Relaxed structures: ScGe3O6H3

Hydrostatic pressure was applied to ScGe3O6H3. The atoms and the lattice relaxed at each pressure.

ScGe3O6H3 (R3m), at 1.5 GPa, relaxed in r2SCAN (VASP):
{"group": "R3m", "cell": {"a": 11.233, "c": 4.706}, "sites": [["Ge", "9b", 0.0076, 0.5038, 0.14], ["H", "9b", 0.2105, 0.421, 0.9621], ["O", "9b", 0.0888, 0.1775, 0.6778], ["O", "9b", 0.209, 0.1045, 0.103], ["Sc", "3a", 0, 0, 0.8971]]}

ScGe3O6H3 (R3m), at 1.5 GPa, relaxed in PBEsol (VASP):
{"group": "R3m", "cell": {"a": 11.143, "c": 4.616}, "sites": [["Ge", "9b", 0.0061, 0.503, 0.1318], ["H", "9b", 0.209, 0.418, 0.97], ["O", "9b", 0.0885, 0.1771, 0.6742], ["O", "9b", 0.209, 0.1045, 0.1058], ["Sc", "3a", 0, 0, 0.9]]}

ScGe3O6H3 (R3m), at 3 GPa, relaxed in r2SCAN (VASP):
{"group": "R3m", "cell": {"a": 11.144, "c": 4.592}, "sites": [["Ge", "9b", 0.007, 0.5035, 0.1318], ["H", "9b", 0.2086, 0.4171, 0.9683], ["O", "9b", 0.0885, 0.1771, 0.6742], ["O", "9b", 0.2103, 0.1052, 0.106], ["Sc", "3a", 0, 0, 0.9045]]}

ScGe3O6H3 (R3m), at 3 GPa, relaxed in PBEsol (VASP):
{"group": "R3m", "cell": {"a": 11.043, "c": 4.531}, "sites": [["Ge", "9b", 0.0057, 0.5028, 0.1248], ["H", "9b", 0.207, 0.4139, 0.9743], ["O", "9b", 0.0884, 0.1768, 0.672], ["O", "9b", 0.2101, 0.1051, 0.1082], ["Sc", "3a", 0, 0, 0.9077]]}

ScGe3O6H3 (R3m), at 6 GPa, relaxed in r2SCAN (VASP):
{"group": "R3m", "cell": {"a": 10.98, "c": 4.46}, "sites": [["Ge", "9b", 0.0065, 0.5032, 0.1211], ["H", "9b", 0.2054, 0.4109, 0.975], ["O", "9b", 0.0881, 0.1762, 0.6703], ["O", "9b", 0.2122, 0.1061, 0.1097], ["Sc", "3a", 0, 0, 0.9175]]}

ScGe3O6H3 (R3m), at 6 GPa, relaxed in PBEsol (VASP):
{"group": "R3m", "cell": {"a": 10.864, "c": 4.43}, "sites": [["Ge", "9b", 0.0053, 0.5027, 0.1153], ["H", "9b", 0.2035, 0.407, 0.9785], ["O", "9b", 0.088, 0.176, 0.6695], ["O", "9b", 0.2121, 0.106, 0.1114], ["Sc", "3a", 0, 0, 0.9213]]}
